Relaxed structures: NbO2

In NbO2, every Nb atom was replaced by Ti, V or Ta. Each began in the structure of NbO2, and the atoms and the lattice relaxed within its symmetry.

VO2 (I41/a), held on the lattice of NbO2, spin-polarized, relaxed in r2SCAN:
{"group": "I4_1/a", "origin": 2, "cell": {"a": 13.729, "c": 5.99}, "sites": [["O", "16f", 0.0304, 0.1248, 0.9989], ["O", "16f", 0.0391, 0.125, 0.4977], ["O", "16f", 0.1249, 0.4696, 0.2527], ["O", "16f", 0.1253, 0.4608, 0.7528], ["V", "16f", 0.0978, 0.3747, 0.9818], ["V", "16f", 0.1249, 0.0971, 0.7278]]}

VO2 (I41/a), held on the lattice of NbO2, spin-polarized, relaxed in PBEsol:
{"group": "I4_1/a", "origin": 2, "cell": {"a": 13.629, "c": 5.993}, "sites": [["O", "16f", 0.0312, 0.125, 0.9987], ["O", "16f", 0.0372, 0.125, 0.4978], ["O", "16f", 0.1248, 0.4692, 0.2522], ["O", "16f", 0.1252, 0.4621, 0.7523], ["V", "16f", 0.1001, 0.3746, 0.9802], ["V", "16f", 0.1246, 0.0995, 0.7275]]}

VO2 (I41/a), held on the lattice of NbO2, spin-polarized, relaxed in r2SCAN+D3(BJ):
{"group": "I4_1/a", "origin": 2, "cell": {"a": 13.693, "c": 5.978}, "sites": [["O", "16f", 0.0303, 0.1248, 0.9993], ["O", "16f", 0.0387, 0.125, 0.4979], ["O", "16f", 0.1249, 0.4697, 0.2521], ["O", "16f", 0.1252, 0.4613, 0.7526], ["V", "16f", 0.0983, 0.3748, 0.9821], ["V", "16f", 0.1249, 0.0977, 0.7284]]}
